Relaxed structures: Ca3Mg2Al

Films of Ca3Mg2Al with (110) faces were cut to different thicknesses. Each has the bulk's composition, and bare surfaces. The in-plane lattice was held at the bulk's, and all atoms relaxed.

Ca3Mg2Al (P4/mmm), relaxed in r2SCAN (VASP):
{"group": "P4/mmm", "cell": {"a": 3.905, "c": 11.495}, "sites": [["Al", "1d", 0.5, 0.5, 0.5], ["Ca", "1a", 0, 0, 0], ["Ca", "2g", 0, 0, 0.348], ["Mg", "2h", 0.5, 0.5, 0.1757]]}

Ca3Mg2Al (P4/mmm), relaxed in PBEsol (Quantum ESPRESSO):
{"group": "P4/mmm", "cell": {"a": 3.82, "c": 11.58}, "sites": [["Al", "1d", 0.5, 0.5, 0.5], ["Ca", "1a", 0, 0, 0], ["Ca", "2g", 0, 0, 0.3495], ["Mg", "2h", 0.5, 0.5, 0.1761]]}

The (110) surface of Ca3Mg2Al (P4/mmm), 5.4 Å film, relaxed in r2SCAN (VASP):
12
Lattice="11.494 0 0 0 5.5224 0 0 0 15.6969" pbc="T T F"
Ca 0 2.761 6.295
Ca 3.953 2.761 6.25
Ca 7.541 2.761 6.25
Mg 2.045 0 6.818
Al 5.747 0 6.8
Mg 9.449 0 6.818
Mg 2.045 2.761 8.878
Al 5.747 2.761 8.897
Mg 9.449 2.761 8.878
Ca 0 0 9.402
Ca 3.953 0 9.447
Ca 7.541 0 9.447

The (110) surface of Ca3Mg2Al (P4/mmm), 5.4 Å film, relaxed in PBEsol (Quantum ESPRESSO):
12
Lattice="11.5825 0 0 0 5.4016 0 0 0 15.6969" pbc="T T F"
Ca 4.005 2.701 6.24
Ca 7.577 2.701 6.24
Ca 0 2.701 6.348
Mg 2.097 0 6.862
Al 5.791 0 6.863
Mg 9.486 0 6.862
Mg 2.097 2.701 8.835
Al 5.791 2.701 8.834
Mg 9.486 2.701 8.835
Ca 0 0 9.348
Ca 4.005 0 9.457
Ca 7.577 0 9.457

The (110) surface of Ca3Mg2Al (P4/mmm), 8.1 Å film, relaxed in r2SCAN (VASP):
18
Lattice="11.494 0 0 0 5.5224 0 0 0 18.3937" pbc="T T F"
Ca 0 2.761 6.41
Ca 4.006 2.761 6.446
Ca 7.488 2.761 6.446
Al 5.747 0 6.497
Mg 2.045 0 6.569
Mg 9.449 0 6.569
Ca 0 0 9.197
Ca 4.012 0 9.197
Ca 7.482 0 9.197
Mg 1.997 2.761 9.197
Al 5.747 2.761 9.197
Mg 9.497 2.761 9.197
Mg 2.045 0 11.825
Mg 9.449 0 11.825
Al 5.747 0 11.897
Ca 4.006 2.761 11.947
Ca 7.488 2.761 11.947
Ca 0 2.761 11.983

The (110) surface of Ca3Mg2Al (P4/mmm), 8.1 Å film, relaxed in PBEsol (Quantum ESPRESSO):
18
Lattice="11.5825 0 0 0 5.4016 0 0 0 18.3937" pbc="T T F"
Ca 0 2.701 6.481
Ca 4.051 2.701 6.484
Ca 7.531 2.701 6.484
Al 5.791 0 6.579
Mg 2.059 0 6.656
Mg 9.524 0 6.656
Ca 0 0 9.197
Ca 4.06 0 9.197
Ca 7.522 0 9.197
Mg 2.031 2.701 9.197
Al 5.791 2.701 9.197
Mg 9.552 2.701 9.197
Mg 2.059 0 11.738
Mg 9.524 0 11.738
Al 5.791 0 11.815
Ca 0 2.701 11.913
Ca 4.051 2.701 11.909
Ca 7.531 2.701 11.909

The (110) surface of Ca3Mg2Al (P4/mmm), 10.8 Å film, relaxed in r2SCAN (VASP):
24
Lattice="11.494 0 0 0 5.5224 0 0 0 21.0906" pbc="T T F"
Ca 0 2.761 6.129
Ca 3.963 2.761 6.279
Ca 7.531 2.761 6.279
Mg 2.013 0 6.649
Mg 9.481 0 6.649
Al 5.747 0 6.665
Mg 1.934 2.761 8.887
Al 5.747 2.761 8.935
Mg 9.56 2.761 8.887
Ca 0 0 9.283
Ca 3.953 0 9.326
Ca 7.541 0 9.326
Ca 0 2.761 11.808
Ca 3.953 2.761 11.765
Ca 7.541 2.761 11.765
Mg 1.934 0 12.203
Al 5.747 0 12.155
Mg 9.56 0 12.203
Mg 2.013 2.761 14.441
Al 5.747 2.761 14.426
Mg 9.481 2.761 14.441
Ca 3.963 0 14.812
Ca 7.531 0 14.812
Ca 0 0 14.962

The (110) surface of Ca3Mg2Al (P4/mmm), 10.8 Å film, relaxed in PBEsol (Quantum ESPRESSO):
24
Lattice="11.5825 0 0 0 5.4016 0 0 0 21.0906" pbc="T T F"
Ca 0 2.701 6.303
Ca 4.01 2.701 6.372
Ca 7.573 2.701 6.372
Mg 2.054 0 6.739
Mg 9.529 0 6.739
Al 5.791 0 6.755
Mg 1.985 2.701 8.978
Al 5.791 2.701 8.973
Mg 9.597 2.701 8.978
Ca 0 0 9.284
Ca 4.014 0 9.341
Ca 7.569 0 9.341
Ca 0 2.701 11.806
Ca 4.014 2.701 11.75
Ca 7.569 2.701 11.75
Mg 1.985 0 12.113
Al 5.791 0 12.117
Mg 9.597 0 12.113
Al 5.791 2.701 14.336
Mg 2.054 2.701 14.351
Mg 9.529 2.701 14.351
Ca 4.01 0 14.718
Ca 7.573 0 14.718
Ca 0 0 14.788
